Cubic TiPdPtIn from first principles

TiPdPtIn was modelled from TiPdCuIn (F-43m) by replacing Cu by Pt.

We optimised the atoms and lattice with plane-wave r2SCAN, keeping the symmetry. For comparison we relaxed it with the hybrid HSE06.

Computing times, on virtual CPUs of a shared AMD EPYC server
Method | k-points | One run
r2SCAN | 11×11×11 | 38 s on 1 CPU
r2SCAN+D3(BJ)-ATM+SOC | 11×11×11 | 2.4 min on 1 CPU
HSE06 | 9×9×9 | 46 s on 6 CPUs
HISS+SOC | 9×9×9 | 2.2 min on 16 CPUs
One run is the wall time to compute the 4-atom cell from scratch, at fixed geometry with those k-points, plus any analysis of its bands, orbitals and charges, which differs between methods.

A machine-learned potential finds that this structure, once disturbed, distorts and gains at least 13 meV per atom. The plasma energy is the unscreened one, from the bands' slopes on the Fermi surface, which was sampled on a fine grid of its own, and not on the k-mesh. It is not the plasmon's energy, which is shifted by transitions between bands. Among metals that have been measured, Drude fits to optical data mostly come within 10% of such values for simple and noble metals. They are up to about 40% lower for transition metals and their compounds, and lower still for strongly correlated ones. Spin-orbit coupling can matter with Pt: in tests on metals with 5d elements, it lowered the plasma energy by 5% typically and 17% at most. The product ρλ of resistivity and mean free path follows from the Fermi surface alone, which was sampled on a fine grid of its own, and not on the k-mesh. It assumes one mean free path λ for all electrons, and gives neither ρ nor λ by itself. The smaller it is, the less resistivity a thin film's or wire's surfaces add. As a guide to real films it is rough: among metals that have been measured, fits to resistivity against thickness match it for some, and are larger for most, at times tenfold. Spin-orbit coupling can matter with Pt: in tests on W and Pt, it raised ρλ by 10 to 25%. HSE06 tends to make a metal's bands too wide and its moments too large, so a GGA is often nearer to measurement.

The crystal is cubic (F-43m). Its primitive cell in POSCAR format:
TiPdPtIn
1.0
0 3.2068 3.2068
3.2068 0 3.2068
3.2068 3.2068 0
Ti Pt Pd In
1 1 1 1
Direct
0 0 0
0.25 0.25 0.25
0.75 0.75 0.75
0.5 0.5 0.5

Property | Method and value
Formation energy (eV/atom) | r2SCAN gives −0.725, HSE06 gives −0.815
Volume per atom (Å³) | r2SCAN gives 16.49, HSE06 gives 16.43
Drude plasma energy (mean over directions), in eV | r2SCAN gives 3.89
Resistivity times mean free path, ρλ (mean over directions), in 10⁻¹⁶ Ω m² | r2SCAN gives 12.1

It has no band gap in r2SCAN. It has none in HSE06 or HISS+SOC either.

At 0 K, HSE06 finds no imaginary vibration at the zone centre, though the machine-learned potential PET-OMat-S finds almost no stiffness against one strain.